Relaxed structures: HfZr3O8

One point defect at a time was put into HfZr3O8: O vacancy (site 1 of 6); O vacancy (site 4 of 6); Li interstitial. The perfect cell has 24 atoms. Its lattice was held, and the atoms relaxed.

A neutral O vacancy (site 1 of 6) in HfZr3O8 (Amm2), 24-atom cell, relaxed in PBEsol (VASP):
23
Lattice="0 7.1548 0 7.1572 0 0 -3.5786 3.5774 -5.1647" pbc="T T T"
Hf -1.834 3.577 -5.133
Hf 1.834 3.577 -5.133
O 0 3.577 -4.139
O 0 7.155 -4.111
O 3.579 7.155 -4.112
O -1.81 5.273 -3.637
O 1.81 5.273 -3.637
O -1.81 9.036 -3.637
O 1.81 9.036 -3.637
Zr 0 1.803 -2.593
Zr 0 5.352 -2.593
Zr 3.579 5.381 -2.571
Zr 3.579 8.929 -2.571
O 3.579 3.577 -1.58
O 0 3.577 -1.529
O 0 7.155 -1.494
O 3.579 7.155 -1.528
O 1.774 1.785 -1.038
O 5.384 1.785 -1.038
O 1.774 5.37 -1.038
O 5.384 5.37 -1.038
Zr 1.774 3.577 -0.028
Zr 5.383 3.577 -0.028

A neutral Li interstitial in HfZr3O8 (Amm2), 24-atom cell, spin-polarized, relaxed in PBEsol (VASP):
25
Lattice="0 7.1548 0 7.1572 0 0 -3.5786 3.5774 -5.1647" pbc="T T T"
Hf -1.789 3.577 -5.122
Zr -1.789 7.155 -5.149
O 0.111 3.577 -4.103
O 3.468 3.577 -4.103
O -0.12 7.155 -4.039
O 3.698 7.155 -4.039
O -1.789 5.143 -3.667
O 1.789 5.608 -3.665
O 1.789 8.701 -3.665
O -1.789 9.166 -3.667
Zr -0.016 1.863 -2.585
Zr 3.595 1.863 -2.585
Zr -0.016 5.291 -2.585
Zr 3.595 5.291 -2.585
Li 1.789 7.155 -2.59
O 0.239 7.155 -1.534
O 3.34 7.155 -1.534
O -0.209 3.577 -1.445
O 3.788 3.577 -1.445
O 5.368 1.651 -1.122
O 1.789 1.872 -1.073
O 1.789 5.283 -1.073
O 5.368 5.504 -1.122
Zr 5.368 3.577 -0.047
Hf 5.368 7.155 -0.026
